Computed properties of Au3GaSb2 (I4/mmm)

Au3GaSb2 was built from Au3InSb2 (I4/mmm) by replacing In by Ga.

We optimised the atoms and lattice with plane-wave r2SCAN in VASP, keeping the symmetry. We then ran the hybrid HSE06 (VASP) on the result. For comparison we relaxed it with PBEsol (VASP) and the machine-learned potential PET-OMat-S.

Computing times, on virtual CPUs of a shared Intel Xeon server
Method | k-points | One run
r2SCAN (VASP) | 10×10×10 | 3.1 min on 2 CPUs
PBEsol (VASP) | 10×10×10 | 1.9 min on 1 CPU
HSE06 (VASP) | 8×8×8 | 28 min on 16 CPUs
PET-OMat-S | n/a | under 1 s on 1 CPU
One run is the wall time to compute the 6-atom cell from scratch, at fixed geometry with those k-points, plus any analysis of its bands, orbitals and charges, which differs between methods. HSE06 (VASP) takes its exact exchange from every second k-point along each axis.

HSE06 tends to make a metal's bands too wide and its moments too large, so a GGA is often nearer to measurement. The density of states is a broadened average over interpolated bands, and can be 20% or more from the value at the Fermi level itself.

Property | r2SCAN | HSE06 | PBEsol | PET-OMat-S
Formation energy (eV/atom) | −0.044 | n/a | −0.051 | −0.067
Volume per atom (Å³) | 22.36 | n/a | 21.71 | 23.06
Bulk modulus (GPa) | n/a | n/a | n/a | 67
Density of states at E_F (states/eV per atom) | 0.36 | 0.28 | 0.40 | n/a

It has no band gap in r2SCAN. It has none in HSE06 either.

At 0 K, PET-OMat-S finds a vibration that is very soft or unstable.

The crystal is tetragonal (I4/mmm). Its primitive cell in fractional coordinates:
a, b, c = 3.909, 3.909, 9.203 Å; α, β, γ = 102.26°, 77.74°, 90°
Ga 0.5 0.5 0
Sb 0.154 0.846 0.692
Sb 0.846 0.154 0.308
Au 0 0 0
Au 0.3286 0.6714 0.3427
Au 0.6714 0.3286 0.6573